Tl3FeF6 (Fm-3m)

The starting structure is Materials Project mp-1205667.

Method
VASP relaxed the atoms and the lattice in PBE+U, with PBE PAW potentials (F, Fe_pv, Tl_d), a 520 eV cutoff, Gaussian smearing of 0.05 eV, U = 5.3 eV on Fe d and 4×4×4 k-points along the computed cell's own vectors. r2SCAN was run once at that geometry, with no U, from the same starting spins. The spins are collinear and spin–orbit coupling is left out, so no moment has an orbital part. An atom's moment is the part within a sphere round it, so the atoms' moments needn't add up to the cell's. In a test, such moments on V to Ni lay typically 0.2 to 0.4 μB from measured ordered moments. In a test, a search of spin orders like the one below ended with antiparallel spins for three in four known antiferromagnets, and with parallel ones for seven in eight ferromagnets.

Computing times, on virtual CPUs of a shared Intel Xeon server
Method | k-points | Work | Runs | Total CPU time
PBE+U (VASP) | 4×4×4 | 1 cell of 20 atoms, relaxed | 6 | 2.9 h
r2SCAN (VASP) | 4×4×4 | 1 cell of 20 atoms, fixed geometry | 1 | 96 min
A total includes any relaxation, mostly from another method's geometry, and further runs for band edges, spin states, other properties or references, whose cells and meshes can differ.

A machine-learned potential finds that the relaxed structure, once disturbed, distorts and gains about 27 meV per atom or more. The PBE+U formation energy is against the pure elements, each relaxed by the same method but with no U on Fe. It includes the fitted corrections of Wang et al. (2021) that the Materials Project uses: −0.462 eV for each F and −2.256 eV for each Fe. In a test on known compounds, such values lay typically 0.05 eV per atom from measured enthalpies, and over 0.18 in one case of ten. It doesn't show whether the crystal is stable against other compounds.

Structure
The crystal is cubic (Fm-3m). Its 20-atom cell in fractional coordinates:
a, b, c = 6.512, 6.512, 11.28 Å; α, β, γ = 73.22°, 106.78°, 120°
F 0.8935 0.1065 0.1065
F 0.6065 0.3935 0.3935
F 0.3195 0.1065 0.1065
F 0.1805 0.3935 0.3935
F 0.6065 0.8195 0.3935
F 0.8935 0.6805 0.1065
F 0.3935 0.6065 0.6065
F 0.1065 0.8935 0.8935
F 0.8195 0.6065 0.6065
F 0.6805 0.8935 0.8935
F 0.1065 0.3195 0.8935
F 0.3935 0.1805 0.6065
Fe 0 0 0
Fe 0.5 0.5 0.5
Tl 0.375 0.625 0.125
Tl 0.125 0.875 0.375
Tl 0.75 0.25 0.25
Tl 0.875 0.125 0.625
Tl 0.625 0.375 0.875
Tl 0.25 0.75 0.75

Spin moments in μB, in the same order of atoms:
PBE+U: 0.08 −0.08 0.08 −0.08 −0.08 0.08 −0.08 0.08 −0.08 0.08 0.08 −0.08 4.40 −4.40 0.00 0.00 0.00 0.00 0.00 0.00
r2SCAN: 0.10 −0.10 0.10 −0.10 −0.10 0.10 −0.10 0.10 −0.10 0.10 0.10 −0.10 4.26 −4.26 0.00 0.00 0.00 0.00 0.00 0.00

Results
Net spin moment of the 20-atom cell: PBE+U gives 0.00 μB, r2SCAN gives 0.00 μB
Formation energy: PBE+U gives −2.296 eV/atom
Volume: PBE+U gives 19.53 Å³ per atom

In PBE+U the state given has antiparallel spins that cancel, and a gap at the computed k-points. Its spins started with sizes of 5 μB on Fe. The cell was doubled to hold this order. The crystal was first relaxed from a start with parallel spins, and two other patterns of signs were then tried at that geometry. The lower lay 4 meV per atom of Fe below the first state, so it was relaxed in its turn and is the one given. The first had parallel spins, with a net moment of 10.00 μB for this cell. So small a difference leaves the true order open. The relaxation kept the symmetry of the atoms and their starting spins. Any distortions of under 0.02 Å were then averaged out.